Crystal record: MoCrC2 (P-3m1)

The starting structure is that of MoN (P6_3/mmc), with half of the Mo replaced by Cr and N replaced by C in one ordered arrangement.

PBEsol: plane-wave DFT (VASP), gave the structure
SevenNet-0: machine-learned potential, relaxed for itself

Computing times, on virtual CPUs of a shared server
Method | k-points | One run
PBEsol (VASP) | 14×14×6 | 95 s on 1 CPU
SevenNet-0 | n/a | under 1 s on 1 CPU
One run is the wall time to compute the 4-atom cell from scratch, at fixed geometry with those k-points, plus any analysis of its bands, orbitals and charges, which differs between methods.

The density of states is a broadened average over interpolated bands, and can be 20% or more from the value at the Fermi level itself. The properties listed below are for a state with no moment on Cr. The formation energy's elemental references include diamond-cubic C. The Fermi velocity is from interpolated bands, which at times puts it 10 to 20% too low.

Formation energy (eV/atom): PBEsol gives −0.020, SevenNet-0 gives 0.033
Volume per atom (Å³): PBEsol gives 9.25, SevenNet-0 gives 9.68
Bulk modulus (GPa): PBEsol gives 359, SevenNet-0 gives 258
Density of states at E_F (states/eV per atom): PBEsol gives 0.45
Shear modulus (GPa): PBEsol gives 242, SevenNet-0 gives 91
Debye temperature from elasticity (K): PBEsol gives 879, SevenNet-0 gives 550
Highest phonon at Γ (cm⁻¹): PBEsol gives 732, SevenNet-0 gives 658
Mean Fermi velocity (10⁵ m/s): PBEsol gives 3.0

It has no band gap in PBEsol, and the states at the Fermi level are mainly Cr d and Mo d.

At 0 K, PBEsol finds no imaginary vibration at the zone centre, though SevenNet-0 finds it unstable, with imaginary vibration in a supercell of 32 atoms (down to 112i cm⁻¹).

data_MoCrC2
_symmetry_space_group_name_H-M 'P-3m1'
_symmetry_Int_Tables_number 164
_cell_length_a 2.805
_cell_length_b 2.805
_cell_length_c 5.431
_cell_angle_alpha 90
_cell_angle_beta 90
_cell_angle_gamma 120
loop_
_atom_site_label
_atom_site_fract_x
_atom_site_fract_y
_atom_site_fract_z
C1 0.6667 0.3333 0.2316
Cr1 0 0 0
Mo1 0 0 0.5